Relaxed structures: HfZrSi2

Films of HfZrSi2 with (010) faces were cut to different thicknesses. Each has the bulk's composition, and bare surfaces. Indices refer to the conventional cell of the ordered crystal (Pmc21). The in-plane lattice was held at the bulk's, and all atoms relaxed.

The (010) surface of HfZrSi2 (Pmc21), 5.3 Å film, relaxed in PBE (VASP):
8
Lattice="6.9567 0 0 0 3.7969 0 0 0 17.1043" pbc="T T F"
Si 3.24 0 6.443
Zr 1.189 1.898 6.731
Hf 5.742 0 7.921
Si 3.742 1.898 7.867
Hf 2.264 0 9.184
Si 0.264 1.898 9.238
Zr 4.667 1.898 10.373
Si 6.719 0 10.661

The (010) surface of HfZrSi2 (Pmc21), 10.6 Å film, relaxed in PBE (VASP):
16
Lattice="6.9567 0 0 0 3.7969 0 0 0 22.3888" pbc="T T F"
Si 3.287 0 6.44
Zr 1.195 1.898 6.669
Hf 5.772 0 7.902
Si 3.735 1.898 7.877
Hf 2.228 0 9.209
Si 0.293 1.898 9.158
Zr 4.667 1.898 10.489
Si 6.649 0 10.607
Si 3.171 0 11.782
Zr 1.188 1.898 11.9
Hf 5.707 0 13.18
Si 3.771 1.898 13.231
Hf 2.294 0 14.487
Si 0.257 1.898 14.512
Zr 4.674 1.898 15.72
Si 6.765 0 15.949

The (010) surface of HfZrSi2 (Pmc21), 15.9 Å film, relaxed in PBE (VASP):
24
Lattice="6.9567 0 0 0 3.7969 0 0 0 27.6733" pbc="T T F"
Si 3.289 0 6.441
Zr 1.204 1.898 6.664
Hf 5.77 0 7.902
Si 3.747 1.898 7.877
Si 0.297 1.898 9.146
Hf 2.231 0 9.198
Zr 4.675 1.898 10.504
Si 6.656 0 10.597
Si 3.169 0 11.773
Zr 1.21 1.898 11.866
Hf 5.728 0 13.173
Si 3.765 1.898 13.241
Si 0.287 1.898 14.433
Hf 2.25 0 14.501
Zr 4.688 1.898 15.807
Si 6.647 0 15.9
Si 3.177 0 17.077
Zr 1.197 1.898 17.169
Hf 5.71 0 18.475
Si 3.775 1.898 18.527
Hf 2.292 0 19.771
Si 0.268 1.898 19.797
Zr 4.682 1.898 21.009
Si 6.767 0 21.233
